Relaxed structures: Nb4TeS7

Shear strain was applied to Nb4TeS7 between [11-20] and [0001]. The strain is the decrease of the right angle between them, in hundredths of a radian. Only the atoms relaxed in the strained cells.

Nb4TeS7 (P3m1), +1.12% shear strain between [11-20] and [0001], relaxed in r2SCAN+D3(BJ) (VASP):
12
Lattice="-0.0344 -6.1104 0 3.3995 0.0189 5.8882 -3.3995 -0.0189 5.8882" pbc="T T T"
S -0.038 -4.583 1.961
Nb -1.733 -6.092 2.944
Nb 1.665 -6.056 2.997
S -0.004 -1.485 3.918
S -1.741 -4.595 4.91
S 1.656 -4.5 4.907
Nb 0.011 -6.067 5.862
Nb 3.319 -6.044 5.862
Te -1.693 -1.893 6.869
S 1.708 -1.475 6.883
S -0.044 -4.588 7.85
S 0.019 -1.484 9.807

Nb4TeS7 (P3m1), +1.12% shear strain between [11-20] and [0001], relaxed in rev-vdW-DF2 (VASP):
12
Lattice="-0.0342 -6.0998 0 3.3746 0.0189 5.8451 -3.3746 -0.0189 5.8451" pbc="T T T"
S -0.038 -4.543 1.946
Nb -1.72 -6.089 2.923
Nb 1.653 -6.041 2.977
S -0.005 -1.519 3.889
S -1.729 -4.555 4.874
S 1.644 -4.456 4.871
Nb 0.013 -6.053 5.818
Nb 3.293 -6.03 5.818
Te -1.681 -1.918 6.819
S 1.695 -1.508 6.834
S -0.043 -4.549 7.792
S 0.02 -1.517 9.735

Nb4TeS7 (P3m1), +2.25% shear strain between [11-20] and [0001], relaxed in r2SCAN+D3(BJ) (VASP):
12
Lattice="-0.0691 -6.1104 0 3.3995 0.038 5.8882 -3.3995 -0.038 5.8882" pbc="T T T"
S -0.079 -4.581 1.961
Nb -1.766 -6.102 2.944
Nb 1.63 -6.046 2.997
S 0.004 -1.486 3.918
S -1.783 -4.604 4.911
S 1.612 -4.491 4.907
Nb -0.024 -6.069 5.862
Nb 3.284 -6.023 5.862
Te -1.687 -1.902 6.869
S 1.716 -1.466 6.883
S -0.085 -4.591 7.85
S 0.027 -1.484 9.807

Nb4TeS7 (P3m1), +2.25% shear strain between [11-20] and [0001], relaxed in rev-vdW-DF2 (VASP):
12
Lattice="-0.0686 -6.0998 0 3.3746 0.038 5.8451 -3.3746 -0.038 5.8451" pbc="T T T"
S -0.079 -4.541 1.946
Nb -1.752 -6.099 2.923
Nb 1.618 -6.032 2.977
S 0.003 -1.519 3.889
S -1.771 -4.565 4.874
S 1.599 -4.447 4.871
Nb -0.023 -6.055 5.818
Nb 3.258 -6.008 5.818
Te -1.675 -1.927 6.819
S 1.704 -1.498 6.833
S -0.084 -4.553 7.793
S 0.028 -1.516 9.735

Nb4TeS7 (P3m1), +3.38% shear strain between [11-20] and [0001], relaxed in r2SCAN+D3(BJ) (VASP):
12
Lattice="-0.1038 -6.1104 0 3.3995 0.0571 5.8882 -3.3995 -0.0571 5.8882" pbc="T T T"
S -0.121 -4.579 1.961
Nb -1.8 -6.112 2.944
Nb 1.595 -6.037 2.997
S 0.012 -1.486 3.918
S -1.826 -4.614 4.911
S 1.567 -4.482 4.907
Nb -0.06 -6.071 5.862
Nb 3.248 -6.001 5.861
Te -1.68 -1.911 6.868
S 1.724 -1.456 6.882
S -0.127 -4.594 7.851
S 0.035 -1.483 9.807

Nb4TeS7 (P3m1), +3.38% shear strain between [11-20] and [0001], relaxed in rev-vdW-DF2 (VASP):
12
Lattice="-0.1031 -6.0998 0 3.3746 0.057 5.8451 -3.3746 -0.057 5.8451" pbc="T T T"
S -0.121 -4.539 1.946
Nb -1.785 -6.109 2.923
Nb 1.583 -6.023 2.977
S 0.011 -1.519 3.889
S -1.813 -4.575 4.874
S 1.555 -4.438 4.871
Nb -0.057 -6.057 5.818
Nb 3.223 -5.987 5.818
Te -1.669 -1.935 6.818
S 1.712 -1.488 6.833
S -0.125 -4.556 7.794
S 0.036 -1.515 9.735
